Relaxed structures: Sr3IrC3P2N

In Sr3IrC3P2N, a fraction x of the Ir atoms was replaced by Rh. Every composition used one cell of 20 atoms with 2 of these sites, and the atoms and the lattice relaxed.

Sr3IrC3P2N (Pm), relaxed in r2SCAN (our DFT code):
{"group": "Pm", "cell": {"a": 9.243, "b": 5.655, "c": 9.314, "beta": 116.98}, "sites": [["C", "1a", 0.157, 0, 0.7059], ["C", "1a", 0.2936, 0, 0.4502], ["C", "1a", 0.5473, 0, 0.8345], ["C", "1b", 0.4774, 0.5, 0.1583], ["C", "1b", 0.6772, 0.5, 0.5368], ["C", "1b", 0.8917, 0.5, 0.3437], ["Ir", "1a", 0.3365, 0, 0.6658], ["Ir", "1b", 0.6812, 0.5, 0.3351], ["N", "1b", 0.0295, 0.5, 0.3584], ["N", "1b", 0.6494, 0.5, 0.653], ["P", "1a", 0.0133, 0, 0.768], ["P", "1a", 0.227, 0, 0.2502], ["P", "1a", 0.7453, 0, 0.9714], ["P", "1b", 0.2807, 0.5, 0.0203], ["Sr", "1a", 0.4139, 0, 0.0568], ["Sr", "1a", 0.6489, 0, 0.5853], ["Sr", "1a", 0.949, 0, 0.3494], ["Sr", "1b", 0.0651, 0.5, 0.6726], ["Sr", "1b", 0.3185, 0.5, 0.379], ["Sr", "1b", 0.5974, 0.5, 0.9053]]}

Sr3IrC3P2N (Pm), relaxed in N12 (VASP):
{"group": "Pm", "cell": {"a": 9.162, "b": 5.607, "c": 9.199, "beta": 116.98}, "sites": [["C", "1a", 0.1563, 0, 0.7068], ["C", "1a", 0.2925, 0, 0.4457], ["C", "1a", 0.5497, 0, 0.8353], ["C", "1b", 0.4741, 0.5, 0.1571], ["C", "1b", 0.6796, 0.5, 0.5401], ["C", "1b", 0.8928, 0.5, 0.3421], ["Ir", "1a", 0.3366, 0, 0.6647], ["Ir", "1b", 0.6814, 0.5, 0.3348], ["N", "1b", 0.0304, 0.5, 0.3569], ["N", "1b", 0.6537, 0.5, 0.6576], ["P", "1a", 0.0129, 0, 0.7689], ["P", "1a", 0.2234, 0, 0.2453], ["P", "1a", 0.7462, 0, 0.9736], ["P", "1b", 0.2776, 0.5, 0.0212], ["Sr", "1a", 0.4128, 0, 0.0557], ["Sr", "1a", 0.6495, 0, 0.5845], ["Sr", "1a", 0.9491, 0, 0.3505], ["Sr", "1b", 0.064, 0.5, 0.6737], ["Sr", "1b", 0.3179, 0.5, 0.3783], ["Sr", "1b", 0.5994, 0.5, 0.9074]]}

Sr3IrC3P2N (Pm), relaxed in r2SCAN+rVV10 (our DFT code):
{"group": "Pm", "cell": {"a": 9.186, "b": 5.609, "c": 9.25, "beta": 117.31}, "sites": [["C", "1a", 0.1576, 0, 0.7072], ["C", "1a", 0.2928, 0, 0.4481], ["C", "1a", 0.5514, 0, 0.8358], ["C", "1b", 0.47, 0.5, 0.1564], ["C", "1b", 0.6792, 0.5, 0.5372], ["C", "1b", 0.8888, 0.5, 0.3378], ["Ir", "1a", 0.3378, 0, 0.6664], ["Ir", "1b", 0.6786, 0.5, 0.3322], ["N", "1b", 0.0278, 0.5, 0.3535], ["N", "1b", 0.6546, 0.5, 0.6563], ["P", "1a", 0.0152, 0, 0.7724], ["P", "1a", 0.2234, 0, 0.2464], ["P", "1a", 0.7521, 0, 0.9725], ["P", "1b", 0.2702, 0.5, 0.0222], ["Sr", "1a", 0.4153, 0, 0.0576], ["Sr", "1a", 0.6498, 0, 0.5844], ["Sr", "1a", 0.9483, 0, 0.3495], ["Sr", "1b", 0.0634, 0.5, 0.6698], ["Sr", "1b", 0.3206, 0.5, 0.3844], ["Sr", "1b", 0.6031, 0.5, 0.9099]]}

Sr3IrC3P2N (Pm), relaxed in CAM-B3LYP (our DFT code):
{"group": "Pm", "cell": {"a": 9.282, "b": 5.716, "c": 9.381, "beta": 116.29}, "sites": [["C", "1a", 0.1561, 0, 0.7035], ["C", "1a", 0.2894, 0, 0.4507], ["C", "1a", 0.5409, 0, 0.8303], ["C", "1b", 0.4888, 0.5, 0.1639], ["C", "1b", 0.6793, 0.5, 0.5408], ["C", "1b", 0.8977, 0.5, 0.3549], ["Ir", "1a", 0.3349, 0, 0.6636], ["Ir", "1b", 0.6839, 0.5, 0.3391], ["N", "1b", 0.0315, 0.5, 0.3663], ["N", "1b", 0.6488, 0.5, 0.6523], ["P", "1a", 0.0101, 0, 0.7586], ["P", "1a", 0.2247, 0, 0.2547], ["P", "1a", 0.7347, 0, 0.9646], ["P", "1b", 0.2967, 0.5, 0.0196], ["Sr", "1a", 0.4113, 0, 0.0575], ["Sr", "1a", 0.6475, 0, 0.5824], ["Sr", "1a", 0.9417, 0, 0.3475], ["Sr", "1b", 0.0765, 0.5, 0.6804], ["Sr", "1b", 0.314, 0.5, 0.3685], ["Sr", "1b", 0.5912, 0.5, 0.9008]]}

Sr6IrRhC6P4N2 (Pm), relaxed in PBEsol (our DFT code):
{"group": "Pm", "cell": {"a": 9.144, "b": 5.545, "c": 9.159, "beta": 117.95}, "sites": [["C", "1a", 0.1594, 0, 0.7088], ["C", "1a", 0.2924, 0, 0.4442], ["C", "1a", 0.5565, 0, 0.8378], ["C", "1b", 0.4585, 0.5, 0.1507], ["C", "1b", 0.6796, 0.5, 0.5348], ["C", "1b", 0.8853, 0.5, 0.3299], ["Ir", "1a", 0.3396, 0, 0.6664], ["N", "1b", 0.0274, 0.5, 0.3508], ["N", "1b", 0.6597, 0.5, 0.6582], ["P", "1a", 0.0207, 0, 0.781], ["P", "1a", 0.218, 0, 0.2385], ["P", "1a", 0.761, 0, 0.9752], ["P", "1b", 0.2533, 0.5, 0.0278], ["Rh", "1b", 0.675, 0.5, 0.3261], ["Sr", "1a", 0.415, 0, 0.0559], ["Sr", "1a", 0.6522, 0, 0.5879], ["Sr", "1a", 0.9529, 0, 0.3509], ["Sr", "1b", 0.0581, 0.5, 0.6677], ["Sr", "1b", 0.3233, 0.5, 0.3913], ["Sr", "1b", 0.6121, 0.5, 0.9158]]}

Sr6IrRhC6P4N2 (Pm), relaxed in N12 (VASP):
{"group": "Pm", "cell": {"a": 9.178, "b": 5.618, "c": 9.184, "beta": 117.23}, "sites": [["C", "1a", 0.1566, 0, 0.707], ["C", "1a", 0.2922, 0, 0.4456], ["C", "1a", 0.5503, 0, 0.8359], ["C", "1b", 0.4734, 0.5, 0.1563], ["C", "1b", 0.68, 0.5, 0.5411], ["C", "1b", 0.8929, 0.5, 0.3385], ["Ir", "1a", 0.3366, 0, 0.6652], ["N", "1b", 0.0301, 0.5, 0.3542], ["N", "1b", 0.6527, 0.5, 0.6574], ["P", "1a", 0.0122, 0, 0.7676], ["P", "1a", 0.2237, 0, 0.2446], ["P", "1a", 0.7473, 0, 0.9744], ["P", "1b", 0.2766, 0.5, 0.0215], ["Rh", "1b", 0.682, 0.5, 0.3344], ["Sr", "1a", 0.4127, 0, 0.0554], ["Sr", "1a", 0.6485, 0, 0.5851], ["Sr", "1a", 0.9505, 0, 0.3509], ["Sr", "1b", 0.0593, 0.5, 0.6728], ["Sr", "1b", 0.3199, 0.5, 0.3796], ["Sr", "1b", 0.6023, 0.5, 0.9126]]}

Sr6IrRhC6P4N2 (Pm), relaxed in r2SCAN+rVV10 (our DFT code):
{"group": "Pm", "cell": {"a": 9.204, "b": 5.617, "c": 9.244, "beta": 117.54}, "sites": [["C", "1a", 0.158, 0, 0.7073], ["C", "1a", 0.2931, 0, 0.4486], ["C", "1a", 0.552, 0, 0.8367], ["C", "1b", 0.4684, 0.5, 0.1546], ["C", "1b", 0.6792, 0.5, 0.5373], ["C", "1b", 0.8886, 0.5, 0.3346], ["Ir", "1a", 0.3381, 0, 0.667], ["N", "1b", 0.0277, 0.5, 0.3521], ["N", "1b", 0.6543, 0.5, 0.6557], ["P", "1a", 0.0148, 0, 0.771], ["P", "1a", 0.2245, 0, 0.2465], ["P", "1a", 0.7531, 0, 0.9734], ["P", "1b", 0.2682, 0.5, 0.0229], ["Rh", "1b", 0.6789, 0.5, 0.3312], ["Sr", "1a", 0.4142, 0, 0.0565], ["Sr", "1a", 0.6491, 0, 0.5858], ["Sr", "1a", 0.9508, 0, 0.3501], ["Sr", "1b", 0.0594, 0.5, 0.6691], ["Sr", "1b", 0.322, 0.5, 0.3856], ["Sr", "1b", 0.6056, 0.5, 0.914]]}

Sr6IrRhC6P4N2 (Pm), relaxed in CAM-B3LYP (our DFT code):
{"group": "Pm", "cell": {"a": 9.302, "b": 5.727, "c": 9.363, "beta": 116.67}, "sites": [["C", "1a", 0.1557, 0, 0.703], ["C", "1a", 0.289, 0, 0.4508], ["C", "1a", 0.5417, 0, 0.8311], ["C", "1b", 0.4882, 0.5, 0.1632], ["C", "1b", 0.6785, 0.5, 0.5417], ["C", "1b", 0.8986, 0.5, 0.351], ["Ir", "1a", 0.3347, 0, 0.6643], ["N", "1b", 0.0317, 0.5, 0.3625], ["N", "1b", 0.6464, 0.5, 0.6519], ["P", "1a", 0.009, 0, 0.7563], ["P", "1a", 0.2251, 0, 0.2542], ["P", "1a", 0.7366, 0, 0.9649], ["P", "1b", 0.2954, 0.5, 0.0202], ["Rh", "1b", 0.6857, 0.5, 0.3395], ["Sr", "1a", 0.4107, 0, 0.0572], ["Sr", "1a", 0.6463, 0, 0.5833], ["Sr", "1a", 0.9429, 0, 0.3473], ["Sr", "1b", 0.0719, 0.5, 0.6795], ["Sr", "1b", 0.317, 0.5, 0.3702], ["Sr", "1b", 0.5948, 0.5, 0.9077]]}

Sr3RhC3P2N (Pm), relaxed in r2SCAN (our DFT code):
{"group": "Pm", "cell": {"a": 9.252, "b": 5.667, "c": 9.279, "beta": 117.16}, "sites": [["C", "1a", 0.1566, 0, 0.7034], ["C", "1a", 0.295, 0, 0.448], ["C", "1a", 0.5488, 0, 0.8363], ["C", "1b", 0.4749, 0.5, 0.1575], ["C", "1b", 0.6784, 0.5, 0.5384], ["C", "1b", 0.8913, 0.5, 0.3398], ["N", "1b", 0.0292, 0.5, 0.3563], ["N", "1b", 0.6512, 0.5, 0.6549], ["P", "1a", 0.0124, 0, 0.7646], ["P", "1a", 0.2253, 0, 0.2473], ["P", "1a", 0.7466, 0, 0.974], ["P", "1b", 0.2772, 0.5, 0.0221], ["Rh", "1a", 0.3375, 0, 0.6651], ["Rh", "1b", 0.6813, 0.5, 0.3343], ["Sr", "1a", 0.4106, 0, 0.0522], ["Sr", "1a", 0.6473, 0, 0.5866], ["Sr", "1a", 0.9525, 0, 0.3526], ["Sr", "1b", 0.0606, 0.5, 0.6719], ["Sr", "1b", 0.321, 0.5, 0.382], ["Sr", "1b", 0.6023, 0.5, 0.9127]]}

Sr3RhC3P2N (Pm), relaxed in N12 (VASP):
{"group": "Pm", "cell": {"a": 9.158, "b": 5.622, "c": 9.166, "beta": 117.16}, "sites": [["C", "1a", 0.1568, 0, 0.4721], ["C", "1a", 0.3375, 0, 0.8925], ["C", "1a", 0.5421, 0, 0.6813], ["C", "1b", 0.4441, 0.5, 0.2935], ["C", "1b", 0.7047, 0.5, 0.1563], ["C", "1b", 0.8366, 0.5, 0.5507], ["N", "1a", 0.354, 0, 0.0301], ["N", "1a", 0.6591, 0, 0.6547], ["P", "1a", 0.0227, 0, 0.2748], ["P", "1b", 0.2428, 0.5, 0.2216], ["P", "1b", 0.7662, 0.5, 0.0125], ["P", "1b", 0.9757, 0.5, 0.747], ["Rh", "1a", 0.334, 0, 0.6816], ["Rh", "1b", 0.6641, 0.5, 0.3373], ["Sr", "1a", 0.3818, 0, 0.321], ["Sr", "1a", 0.6726, 0, 0.0596], ["Sr", "1a", 0.9144, 0, 0.6034], ["Sr", "1b", 0.0523, 0.5, 0.4107], ["Sr", "1b", 0.3532, 0.5, 0.9515], ["Sr", "1b", 0.585, 0.5, 0.6477]]}

Sr3RhC3P2N (Pm), relaxed in r2SCAN+rVV10 (our DFT code):
{"group": "Pm", "cell": {"a": 9.193, "b": 5.619, "c": 9.218, "beta": 117.47}, "sites": [["C", "1a", 0.1572, 0, 0.7047], ["C", "1a", 0.294, 0, 0.4458], ["C", "1a", 0.5527, 0, 0.8375], ["C", "1b", 0.4674, 0.5, 0.1554], ["C", "1b", 0.6805, 0.5, 0.5385], ["C", "1b", 0.8883, 0.5, 0.3341], ["N", "1b", 0.0276, 0.5, 0.3521], ["N", "1b", 0.6567, 0.5, 0.658], ["P", "1a", 0.0149, 0, 0.7697], ["P", "1a", 0.2215, 0, 0.2434], ["P", "1a", 0.7532, 0, 0.9748], ["P", "1b", 0.2666, 0.5, 0.0244], ["Rh", "1a", 0.3387, 0, 0.6655], ["Rh", "1b", 0.6785, 0.5, 0.3312], ["Sr", "1a", 0.4123, 0, 0.0532], ["Sr", "1a", 0.6484, 0, 0.5858], ["Sr", "1a", 0.9515, 0, 0.3524], ["Sr", "1b", 0.0592, 0.5, 0.6694], ["Sr", "1b", 0.3229, 0.5, 0.3876], ["Sr", "1b", 0.6079, 0.5, 0.9166]]}

Sr3RhC3P2N (Pm), relaxed in CAM-B3LYP (our DFT code):
{"group": "Pm", "cell": {"a": 9.292, "b": 5.732, "c": 9.328, "beta": 116.57}, "sites": [["C", "1a", 0.1554, 0, 0.6999], ["C", "1a", 0.2907, 0, 0.4477], ["C", "1a", 0.5428, 0, 0.8319], ["C", "1b", 0.4869, 0.5, 0.1641], ["C", "1b", 0.6804, 0.5, 0.5435], ["C", "1b", 0.8981, 0.5, 0.3505], ["N", "1b", 0.0315, 0.5, 0.3626], ["N", "1b", 0.6496, 0.5, 0.6549], ["P", "1a", 0.0091, 0, 0.7541], ["P", "1a", 0.2214, 0, 0.2509], ["P", "1a", 0.7364, 0, 0.9667], ["P", "1b", 0.2934, 0.5, 0.0218], ["Rh", "1a", 0.3359, 0, 0.6628], ["Rh", "1b", 0.6853, 0.5, 0.3394], ["Sr", "1a", 0.4068, 0, 0.052], ["Sr", "1a", 0.6453, 0, 0.583], ["Sr", "1a", 0.9442, 0, 0.3507], ["Sr", "1b", 0.0725, 0.5, 0.6798], ["Sr", "1b", 0.3184, 0.5, 0.3734], ["Sr", "1b", 0.5959, 0.5, 0.9104]]}
